Relaxed structures: YCd2AsO6

In YCd2AsO6, every As atom was replaced by P or Sb. Each began in the structure of YCd2AsO6, and the atoms and the lattice relaxed within its symmetry.

YCd2AsO6 (R3), relaxed in r2SCAN+D3(BJ):
{"group": "R3", "cell": {"a": 5.466, "c": 13.879}, "sites": [["As", "3a", 0, 0, 0.5065], ["Cd", "3a", 0, 0, 0.2347], ["Cd", "3a", 0, 0, 0.7373], ["O", "9b", 0.0397, 0.7518, 0.5873], ["O", "9b", 0.081, 0.3646, 0.1008], ["Y", "3a", 0, 0, 0.0026]]}

YCd2SbO6 (R3), relaxed in r2SCAN+D3(BJ):
{"group": "R3", "cell": {"a": 5.587, "c": 14.476}, "sites": [["Cd", "3a", 0, 0, 0.2252], ["Cd", "3a", 0, 0, 0.7297], ["O", "9b", 0.0295, 0.735, 0.5927], ["O", "9b", 0.0583, 0.344, 0.1014], ["Sb", "3a", 0, 0, 0.5067], ["Y", "3a", 0, 0, 0.0014]]}

YCd2SbO6 (R3), held on the lattice of YCd2AsO6, relaxed in r2SCAN:
{"group": "R3", "cell": {"a": 5.476, "c": 13.973}, "sites": [["Cd", "3a", 0, 0, 0.2674], ["Cd", "3a", 0, 0, 0.7706], ["O", "9b", 0.0096, 0.3907, 0.2336], ["O", "9b", 0.0674, 0.6953, 0.0739], ["Sb", "3a", 0, 0, 0.4945], ["Y", "3a", 0, 0, 0.9994]]}

YCd2SbO6 (R3), held on the lattice of YCd2AsO6, relaxed in PBEsol:
{"group": "R3", "cell": {"a": 5.46, "c": 13.988}, "sites": [["Cd", "3a", 0, 0, 0.2678], ["Cd", "3a", 0, 0, 0.7717], ["O", "9b", 0.0073, 0.3884, 0.2337], ["O", "9b", 0.0655, 0.694, 0.0733], ["Sb", "3a", 0, 0, 0.4946], ["Y", "3a", 0, 0, 0.9995]]}
